Relaxed structures: NpI3

In a sheet of NpI3, every Np atom was replaced by Y, La or Gd. Each began in the structure of NpI3, and the atoms and the in-plane lattice relaxed within its symmetry.

A sheet of NpI3, spin-polarized, relaxed in PBEsol:
8
Lattice="4.1427 0 0 0 9.7353 0 0 0 17.9161" pbc="T T F"
I 0 7.302 6.485
I 2.071 0.662 7.539
I 2.071 4.206 7.539
Np 2.071 7.302 8.746
Np 0 2.434 9.17
I 0 5.53 10.377
I 0 9.073 10.377
I 2.071 2.434 11.431

A sheet of NpI3, spin-polarized, relaxed in PBEsol+U:
8
Lattice="4.2691 0 0 0 9.8142 0 0 0 17.9161" pbc="T T F"
I 0 7.361 6.5
I 2.135 0.655 7.524
I 2.135 4.252 7.524
Np 2.135 7.361 8.774
Np 0 2.454 9.142
I 0 5.562 10.392
I 0 9.159 10.392
I 2.135 2.454 11.416

A sheet of YI3, relaxed in PBEsol:
8
Lattice="4.1165 0 0 0 9.723 0 0 0 17.9101" pbc="T T F"
I 0 7.292 6.611
I 2.058 0.656 7.533
I 2.058 4.206 7.533
Y 2.058 7.292 8.825
Y 0 2.431 9.085
I 0 5.517 10.377
I 0 9.067 10.377
I 2.058 2.431 11.3

A sheet of YI3, relaxed in PBEsol+U:
8
Lattice="4.1151 0 0 0 9.7196 0 0 0 17.9101" pbc="T T F"
I 0 7.29 6.612
I 2.058 0.655 7.533
I 2.058 4.205 7.533
Y 2.058 7.29 8.826
Y 0 2.43 9.084
I 0 5.515 10.377
I 0 9.064 10.377
I 2.058 2.43 11.298

A sheet of LaI3, relaxed in PBEsol:
8
Lattice="4.3632 0 0 0 9.9101 0 0 0 18.0259" pbc="T T F"
I 0 7.433 6.601
I 2.182 0.645 7.548
I 2.182 4.31 7.548
La 2.182 7.433 8.874
La 0 2.478 9.152
I 0 5.6 10.478
I 0 9.265 10.478
I 2.182 2.478 11.425

A sheet of LaI3, relaxed in PBEsol+U:
8
Lattice="4.3635 0 0 0 9.9099 0 0 0 18.0259" pbc="T T F"
I 0 7.432 6.601
I 2.182 0.645 7.548
I 2.182 4.31 7.548
La 2.182 7.432 8.874
La 0 2.477 9.152
I 0 5.6 10.478
I 0 9.265 10.478
I 2.182 2.477 11.425

A sheet of GdI3, spin-polarized, relaxed in PBEsol:
8
Lattice="4.1598 0 0 0 9.7464 0 0 0 17.9408" pbc="T T F"
I 0 7.31 6.613
I 2.08 0.65 7.542
I 2.08 4.223 7.542
Gd 2.08 7.31 8.838
Gd 0 2.437 9.103
I 0 5.524 10.399
I 0 9.096 10.399
I 2.08 2.437 11.328

A sheet of GdI3, spin-polarized, relaxed in PBEsol+U:
8
Lattice="4.1588 0 0 0 9.7457 0 0 0 17.9408" pbc="T T F"
I 0 7.309 6.598
I 2.079 0.651 7.541
I 2.079 4.222 7.541
Gd 2.079 7.309 8.831
Gd 0 2.436 9.109
I 0 5.524 10.4
I 0 9.095 10.4
I 2.079 2.436 11.343

A sheet of YI3, held on the lattice of NpI3, relaxed in PBEsol:
8
Lattice="4.1434 0 0 0 9.7319 0 0 0 17.9161" pbc="T T F"
I 0 7.299 6.625
I 2.072 0.657 7.54
I 2.072 4.209 7.54
Y 2.072 7.299 8.831
Y 0 2.433 9.085
I 0 5.523 10.376
I 0 9.075 10.376
I 2.072 2.433 11.291

A sheet of YI3, held on the lattice of NpI3, relaxed in PBEsol+U:
8
Lattice="4.2684 0 0 0 9.8178 0 0 0 17.9161" pbc="T T F"
I 0 7.363 6.686
I 2.134 0.667 7.557
I 2.134 4.242 7.557
Y 2.134 7.363 8.85
Y 0 2.454 9.066
I 0 5.576 10.359
I 0 9.15 10.359
I 2.134 2.454 11.23
